Relaxed structures: HfZrO4

Biaxial strain was applied to HfZrO4 in the (001) plane. Positive strain is tensile. The atoms and the rest of the lattice relaxed, so that the only stress is the imposed one.

HfZrO4 (P-4m2), -0.5% biaxial strain in the (001) plane, relaxed in PBE (VASP):
{"group": "P-4m2", "cell": {"a": 3.587, "c": 5.266}, "sites": [["Hf", "1c", 0.5, 0.5, 0.5], ["O", "2g", 0, 0.5, 0.3071], ["O", "2g", 0, 0.5, 0.803], ["Zr", "1a", 0, 0, 0]]}

HfZrO4 (P-4m2), -1% biaxial strain in the (001) plane, relaxed in PBE (VASP):
{"group": "P-4m2", "cell": {"a": 3.569, "c": 5.278}, "sites": [["Hf", "1c", 0.5, 0.5, 0.5], ["O", "2g", 0, 0.5, 0.3065], ["O", "2g", 0, 0.5, 0.8024], ["Zr", "1a", 0, 0, 0]]}

HfZrO4 (P-4m2), -1.5% biaxial strain in the (001) plane, relaxed in PBE (VASP):
{"group": "P-4m2", "cell": {"a": 3.551, "c": 5.291}, "sites": [["Hf", "1c", 0.5, 0.5, 0.5], ["O", "2g", 0, 0.5, 0.3059], ["O", "2g", 0, 0.5, 0.8019], ["Zr", "1a", 0, 0, 0]]}

HfZrO4 (P-4m2), -1.5% biaxial strain in the (001) plane, other dimensions held, relaxed in PBE (VASP):
{"group": "P-4m2", "cell": {"a": 3.551, "c": 5.255}, "sites": [["Hf", "1c", 0.5, 0.5, 0.5], ["O", "2g", 0, 0.5, 0.3037], ["O", "2g", 0, 0.5, 0.7997], ["Zr", "1a", 0, 0, 0]]}
